Relaxed structures: WTi3Si4

Hydrostatic pressure was applied to WTi3Si4. The atoms and the lattice relaxed at each pressure.

WTi3Si4 (Pm), at 2.5 GPa, relaxed in PBE (Quantum ESPRESSO):
{"group": "Pm", "cell": {"a": 4.939, "b": 3.671, "c": 6.37, "beta": 90.54}, "sites": [["Si", "1a", 0.1455, 0, 0.4553], ["Si", "1a", 0.3539, 0, 0.9557], ["Si", "1b", 0.6443, 0.5, 0.0429], ["Si", "1b", 0.8588, 0.5, 0.5453], ["Ti", "1a", 0.87, 0, 0.825], ["Ti", "1b", 0.1303, 0.5, 0.1759], ["Ti", "1b", 0.3698, 0.5, 0.6757], ["W", "1a", 0.6273, 0, 0.3243]]}

WTi3Si4 (Pm), at 5 GPa, relaxed in PBE (Quantum ESPRESSO):
{"group": "Pm", "cell": {"a": 4.92, "b": 3.656, "c": 6.334, "beta": 90.51}, "sites": [["Si", "1a", 0.1455, 0, 0.4555], ["Si", "1a", 0.3537, 0, 0.9554], ["Si", "1b", 0.6442, 0.5, 0.0424], ["Si", "1b", 0.859, 0.5, 0.5458], ["Ti", "1a", 0.87, 0, 0.8253], ["Ti", "1b", 0.1301, 0.5, 0.1757], ["Ti", "1b", 0.3699, 0.5, 0.6755], ["W", "1a", 0.6275, 0, 0.3244]]}

WTi3Si4 (Pm), at 7.5 GPa, relaxed in PBE (Quantum ESPRESSO):
{"group": "Pm", "cell": {"a": 4.901, "b": 3.641, "c": 6.3, "beta": 90.47}, "sites": [["Si", "1a", 0.1455, 0, 0.4556], ["Si", "1a", 0.3534, 0, 0.9552], ["Si", "1b", 0.6442, 0.5, 0.042], ["Si", "1b", 0.8592, 0.5, 0.5463], ["Ti", "1a", 0.87, 0, 0.8255], ["Ti", "1b", 0.13, 0.5, 0.1755], ["Ti", "1b", 0.3699, 0.5, 0.6753], ["W", "1a", 0.6277, 0, 0.3245]]}
